Computed properties of Na3Ta2BiO9 (P-3m1)

Na3Ta2BiO9 was modelled from K3Ta2BiO9 (P-3m1) by replacing K by Na.

The geometry is from HSE06 (our DFT code, 420 eV cutoff) under symmetry constraints. Values from r2SCAN (our DFT code) and the machine-learned potential MACE-MPA-0 follow a separate relaxation.

Computing times, on virtual CPUs of a shared AMD EPYC server
Method | k-points | One run
HSE06 (our DFT code) | 5×5×4 | 36 s on 4 CPUs
HSE06 (VASP) | 3×3×3 | not given
r2SCAN (our DFT code) | 5×5×4 | 24 s on 1 CPU
SCAN+rVV10 (VASP) | 5×5×4 | not given
SCAN (VASP) | 5×5×4 | not given
HSE12 (VASP) | 3×3×2 | not given
MACE-MPA-0 | n/a | under 1 s on 1 CPU
One run is the wall time to compute the 15-atom cell from scratch, at fixed geometry with those k-points, plus any analysis of its bands, orbitals and charges, which differs between methods. Semilocal runs correct the energies, forces and stresses of HSE06 (VASP) for a coarse k-mesh, and a single run's time leaves them out.

A machine-learned potential finds that this structure, once disturbed, distorts and gains at least 31 meV per atom. Spin-orbit coupling is left out of the properties listed below, though the crystal holds Bi.

The crystal is trigonal (P-3m1). Its primitive cell in extended XYZ format, in Å:
15
Lattice="5.6327 0 0 -2.8164 4.8781 0 0 0 6.9135" pbc="T T T"
O 2.816 0 0
O -1.408 2.439 0
O 1.408 2.439 0
O -1.383 4.05 4.654
O 4.199 0.828 2.259
O 0 1.655 4.654
O 2.816 3.223 2.259
O 1.383 4.05 4.654
O 1.434 0.828 2.259
Na 0 0 0
Na 0 3.252 2.266
Na 2.816 1.626 4.648
Ta 0 3.252 5.788
Ta 2.816 1.626 1.125
Bi 0 0 3.457

Ta has 6 O at 1.96 to 1.98 Å; Bi has 6 O at 2.04 Å.

At 0 K, PBEsol in our DFT code finds it unstable, with imaginary vibration at the zone centre (down to 110i cm⁻¹).

Band gap (eV): HSE06 gives 3.63, r2SCAN gives 2.40
Formation energy (eV/atom): HSE06 gives −2.127, r2SCAN gives −2.285, MACE-MPA-0 gives −2.243
Volume per atom (Å³): HSE06 gives 12.66, r2SCAN gives 12.76, MACE-MPA-0 gives 13.34
Harmonic-mean electron mass (m_e): r2SCAN gives 0.457
Highest TO phonon at Γ (cm⁻¹): MACE-MPA-0 gives 881

In HSE06 the gap is indirect; the conduction edge is mainly Bi s, O p and Ta d.